Computed properties of Na4LiF5 (I4/mmm)

The starting structure is that of NaF (Fm-3m), with 1/5 of the Na replaced by Li in one ordered arrangement.

Structure relaxed by PBE in a DFT program. Also run on that structure: the hybrid HSEsol. Relaxed separately: the machine-learned potential PET-MAD-S 1.6.

A machine-learned potential finds that this structure, once disturbed, distorts and gains at least 7 meV per atom.

Property | Method and value
Band gap (eV) | PBE gives 6.12, HSEsol gives 8.14
Formation energy (eV/atom) | PBE gives −2.724, PET-MAD-S 1.6 gives −2.979
Volume per atom (Å³) | PBE gives 12.22, PET-MAD-S 1.6 gives 11.48
Bulk modulus (GPa) | PBE gives 47, PET-MAD-S 1.6 gives 56
Harmonic-mean electron mass (m_e) | PBE gives 0.629
Mean electronic permittivity | PBE gives 1.89

In PBE the gap is direct; the valence edge is mainly F p; the conduction edge is mainly Na s and F s.

At 0 K, PBE finds it unstable, with imaginary vibration at the zone centre (down to 178i cm⁻¹).

The crystal is tetragonal (I4/mmm). Its primitive cell in POSCAR format:
Na4LiF5
1.0
0 -3.2725 0
-3.2725 0 0
1.6363 -1.6363 -11.4104
Li F Na
1 5 4
Direct
0 0 0
0.5 0.5 0
0.9076 0.0924 0.1847
0.3015 0.6985 0.3969
0.6985 0.3015 0.6031
0.0924 0.9076 0.8153
0.5957 0.4043 0.8086
0.4043 0.5957 0.1914
0.8023 0.1977 0.3954
0.1977 0.8023 0.6046

Na has 6 F at 2.18 to 2.40 Å; Li has 6 F at 2.11 to 2.31 Å.

Computing times, on virtual CPUs of a shared Intel Xeon (Granite Rapids) server
Method | k-points | One run
PBE | 8×8×8 | 38 s on 1 CPU
r2SCAN | 8×8×8 | 35 s on 1 CPU
HSEsol | 5×5×5 | 95 s on 2 CPUs
PET-MAD-S 1.6 | n/a | under 1 s on 1 CPU
One run is the wall time to compute the 10-atom cell from scratch, at fixed geometry with those k-points, plus any analysis of its bands, orbitals and charges, which differs between methods.